Magnetic moments of Cs2TlMnF6 (R-3m)

The starting structure is that of Cs2NaAlF6 (R-3m), with Al replaced by Mn, and Na replaced by Tl.

Method
VASP relaxed the atoms and the lattice in PBE+U, with PBE PAW potentials (F, Mn_pv, Cs_sv, Tl_d), a 520 eV cutoff, Gaussian smearing of 0.05 eV, U = 3.9 eV on Mn d and 4×4×4 k-points along the computed cell's own vectors. r2SCAN was run once at that geometry, with no U, from the same starting spins. The spins are collinear and spin–orbit coupling is left out, so no moment has an orbital part. An atom's moment is the part within a sphere round it, so the atoms' moments needn't add up to the cell's. In a test, such moments on V to Ni lay typically 0.2 to 0.4 μB from measured ordered moments. In a test, a search of spin orders like the one below ended with antiparallel spins for three in four known antiferromagnets, and with parallel ones for seven in eight ferromagnets.

Computing times, on virtual CPUs of a shared Intel Xeon server
Method | k-points | Work | Runs | Total CPU time
PBE+U (VASP) | 4×4×4 | 1 cell of 20 atoms, relaxed | 18 | 20 h
r2SCAN (VASP) | 4×4×4 | 1 cell of 20 atoms, fixed geometry | 1 | 14 h
A total includes any relaxation, mostly from another method's geometry, and further runs for band edges, spin states, other properties or references, whose cells and meshes can differ.

The atoms moved far, or the cell changed much in shape, as it relaxed. So its bonds may not be those of the starting structure. In a metal, r2SCAN tends to overstate moments. The PBE+U formation energy is against the pure elements, each relaxed by the same method but with no U on Mn. It includes the fitted corrections of Wang et al. (2021) that the Materials Project uses: −0.462 eV for each F and −1.668 eV for each Mn. In a test on known compounds, such values lay typically 0.05 eV per atom from measured enthalpies, and over 0.18 in one case of ten. It doesn't show whether the crystal is stable against other compounds.

Structure
The crystal is trigonal, R-3m (No. 166, hexagonal axes), with a = 6.402 Å, c = 40.562 Å. These and the sites are of the conventional cell, and the computed one has 20 atoms.

Element | Site | Position | Spin moment in PBE+U (μB) | Spin moment in r2SCAN (μB)
F | 18h | 0.1752, 0.3504, 0.1364 | 0.01 | 0.02
F | 18h | 0.2774, 0.1387, 0.0260 | −0.01 | 0.02
Mn | 3a | 0, 0, 0 | 3.12 | 2.99
Mn | 3b | 0, 0, 1/2 | 4.60 | 4.49
Cs | 6c | 0, 0, 0.1954 | 0.00 | 0.00
Cs | 6c | 0, 0, 0.3664 | 0.00 | 0.00
Tl | 6c | 0, 0, 0.0984 | 0.00 | 0.01

Results
Property | Method and value
Net spin moment of the 20-atom cell | PBE+U gives 8.00 μB, r2SCAN gives 8.00 μB
Formation energy | PBE+U gives −2.731 eV/atom
Volume | PBE+U gives 23.99 Å³ per atom

In PBE+U the state given has parallel spins, and no gap or one of under 0.1 eV. Its spins started with sizes of 5 μB on Mn. The crystal was first relaxed from a start with parallel spins, and one other pattern of signs was then tried at that geometry. The first state is the one given. The other had antiparallel spins that don't cancel, with a net moment of 1.76 μB for this cell, and lay within 1 meV per atom of Mn of it, above or below. So small a difference leaves the true order open. The relaxation kept the symmetry of the atoms and their starting spins. Any distortions of under 0.02 Å were then averaged out.